Relaxed structures: CoNi3

Biaxial strain was applied to CoNi3 in the (001) plane. Positive strain is tensile. Indices refer to the conventional cell of the ordered crystal (Cmmm). On the cubic axes of the simpler crystal in which Co and Ni aren't told apart, (001) is of the type {110}. The atoms and the rest of the lattice relaxed, so that the only stress is the imposed one.

CoNi3 (Cmmm), -2% biaxial strain in the (001) plane, spin-polarized, relaxed in PBEsol (Quantum ESPRESSO):
{"group": "Cmmm", "cell": {"a": 4.795, "b": 6.82, "c": 2.477}, "sites": [["Co", "2a", 0, 0, 0], ["Ni", "2b", 0, 0.5, 0], ["Ni", "4f", 0.25, 0.25, 0.5]]}

CoNi3 (Cmmm), -1% biaxial strain in the (001) plane, spin-polarized, relaxed in PBEsol (Quantum ESPRESSO):
{"group": "Cmmm", "cell": {"a": 4.844, "b": 6.89, "c": 2.456}, "sites": [["Co", "2a", 0, 0, 0], ["Ni", "2b", 0, 0.5, 0], ["Ni", "4f", 0.25, 0.25, 0.5]]}

CoNi3 (Cmmm), +1% biaxial strain in the (001) plane, spin-polarized, relaxed in PBEsol (Quantum ESPRESSO):
{"group": "Cmmm", "cell": {"a": 4.942, "b": 7.029, "c": 2.423}, "sites": [["Co", "2a", 0, 0, 0], ["Ni", "2b", 0, 0.5, 0], ["Ni", "4f", 0.25, 0.25, 0.5]]}

CoNi3 (Cmmm), +2% biaxial strain in the (001) plane, spin-polarized, relaxed in PBEsol (Quantum ESPRESSO):
{"group": "Cmmm", "cell": {"a": 4.991, "b": 7.099, "c": 2.411}, "sites": [["Co", "2a", 0, 0, 0], ["Ni", "2b", 0, 0.5, 0], ["Ni", "4f", 0.25, 0.25, 0.5]]}

CoNi3 (Cmmm), +2% biaxial strain in the (001) plane, other dimensions held, spin-polarized, relaxed in PBEsol (Quantum ESPRESSO):
{"group": "Cmmm", "cell": {"a": 4.991, "b": 7.099, "c": 2.439}, "sites": [["Co", "2a", 0, 0, 0], ["Ni", "2b", 0, 0.5, 0], ["Ni", "4f", 0.25, 0.25, 0.5]]}
